Relaxed structures: Cd2STe

One point defect at a time was put into strained Cd2STe: S vacancy; Li interstitial. The perfect cell has 36 atoms. Its lattice was held, and the atoms relaxed.

Cd2STe (P3m1), under -0.75% of biaxial strain in the (0001) plane (on the ordered crystal's own axes), relaxed in PBEsol (VASP):
{"group": "P3m1", "cell": {"a": 4.305, "c": 7.224}, "sites": [["Cd", "1a", 0, 0, 0.4772], ["Cd", "1c", "2/3", "1/3", 0.0309], ["S", "1c", "2/3", "1/3", 0.3789], ["Te", "1a", 0, 0, 0.8671]]}

A neutral S vacancy in Cd2STe (P3m1), under -0.75% of biaxial strain in the (0001) plane (on the ordered crystal's own axes), 36-atom cell, relaxed in PBEsol (VASP):
{"group": "R3m", "cell": {"a": 12.915, "c": 21.671}, "sites": [["Cd", "3a", 0, 0, 0.1693], ["Cd", "3a", 0, 0, 0.4481], ["Cd", "3a", 0, 0, 0.791], ["Cd", "9b", 0.2206, 0.1103, 0.601], ["Cd", "9b", 0.2207, 0.1104, 0.9449], ["Cd", "9b", 0.2208, 0.4416, 0.9294], ["Cd", "18c", 0.0007, 0.3324, 0.7838], ["S", "3a", 0, 0, 0.5648], ["S", "3a", 0, 0, 0.9069], ["S", "18c", 0.0004, 0.3377, 0.235], ["Te", "9b", 0.1993, 0.0997, 0.0774], ["Te", "9b", 0.2184, 0.1092, 0.731], ["Te", "9b", 0.222, 0.444, 0.06]]}

A neutral Li interstitial in Cd2STe (P3m1), under -0.75% of biaxial strain in the (0001) plane (on the ordered crystal's own axes), 36-atom cell, relaxed in PBEsol (VASP):
{"group": "R3m", "cell": {"a": 12.915, "c": 21.671}, "sites": [["Cd", "9b", 0.1001, 0.55, 0.7095], ["Cd", "9b", 0.1097, 0.5549, 0.0478], ["Cd", "9b", 0.1103, 0.5552, 0.382], ["Cd", "9b", 0.2161, 0.1081, 0.5674], ["Cd", "9b", 0.221, 0.1105, 0.9017], ["Cd", "9b", 0.2221, 0.1111, 0.2303], ["Li", "3a", 0, 0, 0.1199], ["S", "9b", 0.2154, 0.1077, 0.3462], ["S", "9b", 0.2203, 0.1101, 0.0179], ["S", "9b", 0.2219, 0.111, 0.6827], ["Te", "9b", 0.1066, 0.5533, 0.8424], ["Te", "9b", 0.1085, 0.5542, 0.1782], ["Te", "9b", 0.1104, 0.2207, 0.8456]]}
